Computed properties of Hf3Zr3MnInBi (P3)

Hf3Zr3MnInBi was modelled from Zr6MnIn2 (P-62m) by replacing 50% of the In by Bi in an ordered pattern, then making a 2 + 2 superlattice of Zr and Hf (0001) planes.

Method
VASP relaxed the cell in r2SCAN, with PBE PAW potentials (Mn_pv, Zr_sv, In_d, Hf_pv, Bi_d), a 500 eV cutoff, Gaussian smearing of 0.1 eV. A copy was also relaxed with PBEsol (VASP) and the machine-learned potential MACE-MPA-0.

Computing times, on virtual CPUs of a shared Intel Xeon server
Method | k-points | One run
r2SCAN (VASP) | 5×5×5 | not given
r2SCAN (GPAW) | 5×5×5 | 17 min on 8 CPUs
PBEsol (VASP) | 5×5×5 | not given
v2-sregTM (VASP) | 5×5×5 | not given
revTPSS (VASP) | 5×5×5 | not given
MACE-MPA-0 | n/a | under 1 s on 1 CPU
PBEsol+DMFT (w2dynamics) | 6×6×6 | not given
One run is the wall time to compute the 18-atom cell from scratch, at fixed geometry with those k-points, plus any analysis of its bands, orbitals and charges, which differs between methods. DMFT's k-points and times are for primitive cells, which can have fewer atoms, and one run covers its bands and all the iterations of its loop.

The properties listed below are for a state with no moment on Mn. The formation energy's elemental references include antiferromagnetic fcc Mn. The density of states is a broadened average over interpolated bands, and can be 20% or more from the value at the Fermi level itself.

Structure
The crystal is trigonal (P3). Its primitive cell in extended XYZ format, in Å:
18
Lattice="0 0 7.102 7.9352 0 0 3.9676 6.8721 0" pbc="T T T"
Mn 0 0 7.093
Mn 0 0 3.562
Hf 1.527 2.56 0.004
Hf 5.421 4.27 0.004
Hf 4.955 0.042 0.004
Hf 10.936 5.264 1.785
Hf 7.026 1.641 1.785
Hf 5.843 6.839 1.785
Zr 9.453 2.672 3.547
Zr 5.523 4.222 3.547
Zr 8.83 6.85 3.547
Zr 10.92 5.228 5.315
Zr 7.003 1.673 5.315
Zr 5.883 6.843 5.315
Bi 3.968 2.291 1.776
Bi 3.968 2.291 5.327
In 7.935 4.581 1.684
In 7.935 4.581 5.422

Stability
At 0 K, MACE-MPA-0 finds no imaginary vibration at the zone centre.

Properties
Property | r2SCAN | PBEsol | MACE-MPA-0
Formation energy (eV/atom) | −0.205 | −0.251 | −0.218
Volume per atom (Å³) | 21.52 | 20.89 | 21.76
Bulk modulus (GPa) | n/a | n/a | 100
Density of states within 0.4 eV of E_F (states/eV per atom) | 0.94 | 0.99 | n/a

It has no band gap in r2SCAN, and the states at the Fermi level are mainly Zr d, Hf d and Mn d. Dynamical mean-field theory (PBEsol+DMFT in w2dynamics; U = 6 eV and J = 0.76 eV on Mn d) describes the paramagnet at 600 K. Such results depend on U and J. The paramagnet is a Fermi liquid. It has a mass enhancement of 1.1 and no large unscreened d moment.